Tetragonal SmCo9Si2 from first principles

The starting structure is Materials Project mp-17623.

VASP relaxed the atoms and the lattice in PBE, with PBE PAW potentials (Si, Co, Sm_3), a 520 eV cutoff, Gaussian smearing of 0.1 eV and 5×5×5 k-points along the computed cell's own vectors. The spins are collinear and spin–orbit coupling is left out, so no moment has an orbital part. An atom's moment is the part within a sphere round it, so the atoms' moments needn't add up to the cell's. In a test, such moments on V to Ni lay typically 0.2 to 0.4 μB from measured ordered moments.

Computing times, on virtual CPUs of a shared server
Method | k-points | Work | Runs | Total CPU time
PBE (VASP) | 5×5×5 | 1 cell of 24 atoms, relaxed | 2 | 79 min
A total includes any relaxation, mostly from another method's geometry, and further runs for band edges, spin states, other properties or references, whose cells and meshes can differ.

The 4f electrons of Sm are frozen in the core, as in Sm³⁺, so no computed moment includes theirs. By Hund's rules the free ion has 0.71 μB, from spin and orbit together, and a crystal's field can lower that. The PBE formation energy is against the pure elements, each relaxed by the same method, and has no fitted corrections. In a test on known compounds, such values lay typically 0.05 eV per atom from measured enthalpies, and over 0.18 in one case of ten. It doesn't show whether the crystal is stable against other compounds.

Net spin moment of the 24-atom cell, without the 4f electrons of Sm: PBE gives 18.55 μB
Formation energy: PBE gives −0.299 eV/atom
Volume: PBE gives 12.29 Å³ per atom

In PBE the state given has parallel spins, and no gap or one of under 0.1 eV. Its spins started with sizes of 2.5 μB on Co. The crystal was relaxed from a start with parallel spins. No other order was tried, so the true one is left open. The relaxation kept the symmetry of the atoms and their starting spins. Any distortions of under 0.02 Å were then averaged out.

The crystal is tetragonal (I41/amd). Its 24-atom cell in fractional coordinates:
a, b, c = 7.535, 7.535, 7.535 Å; α, β, γ = 100.03°, 100.03°, 130.68°
Si 0.875 0.125 0.25
Si 0.375 0.125 0.25
Si 0.875 0.125 0.75
Si 0.875 0.625 0.75
Co 0 0 0
Co 0.0161 0.6862 0.082
Co 0.6041 0.9341 0.918
Co 0.6841 0.2661 0.83
Co 0.1459 0.5638 0.83
Co 0.7339 0.3159 0.17
Co 0.4362 0.8541 0.17
Co 0.0659 0.3959 0.082
Co 0.3138 0.3959 0.33
Co 0.7339 0.5638 0.418
Co 0.1459 0.3159 0.582
Co 0.0659 0.9839 0.67
Co 0.6041 0.6862 0.67
Co 0.0161 0.9341 0.33
Co 0.4362 0.2661 0.582
Co 0.6841 0.8541 0.418
Co 0.3138 0.9839 0.918
Co 0.75 0.25 0.5
Sm 0.5 0.5 0
Sm 0.25 0.75 0.5

Spin moments in μB, without the 4f electrons of Sm, in the same order of atoms:
PBE: −0.06 −0.06 −0.06 −0.06 0.97 1.11 1.11 1.11 1.11 1.11 1.11 1.11 1.11 1.11 1.11 1.11 1.11 1.11 1.11 1.11 1.11 0.97 −0.14 −0.14

The measured lattice constant a is 9.752 Å (Garcia-Landa et al., 1998), while PBE gives 9.684 Å. The measured lattice constant c is 6.304 Å (Garcia-Landa et al., 1998), while PBE gives 6.288 Å.